Relaxed structures: InGaSeTe

Sheets with different numbers of (0001) layers were taken from layered InGaSeTe, stacked as in the bulk. Each sheet stands free in vacuum, and its atoms and in-plane lattice relaxed.

A sheet of InGaSeTe (P3m1), 3 layers, relaxed in PBE+D3(BJ) (VASP):
12
Lattice="4.0437 0 0 -2.0219 3.502 0 0 0 34.9389" pbc="T T F"
Se 2.022 1.167 6.475
Ga 0 2.335 7.54
In 0 2.335 10.162
Te 2.022 1.167 11.714
Te 0 2.335 14.97
Ga 2.022 1.167 16.276
In 2.022 1.167 18.897
Se 0 2.335 20.174
Se 2.022 1.167 23.219
Ga 0 2.335 24.287
In 0 2.335 26.907
Te 2.022 1.167 28.456
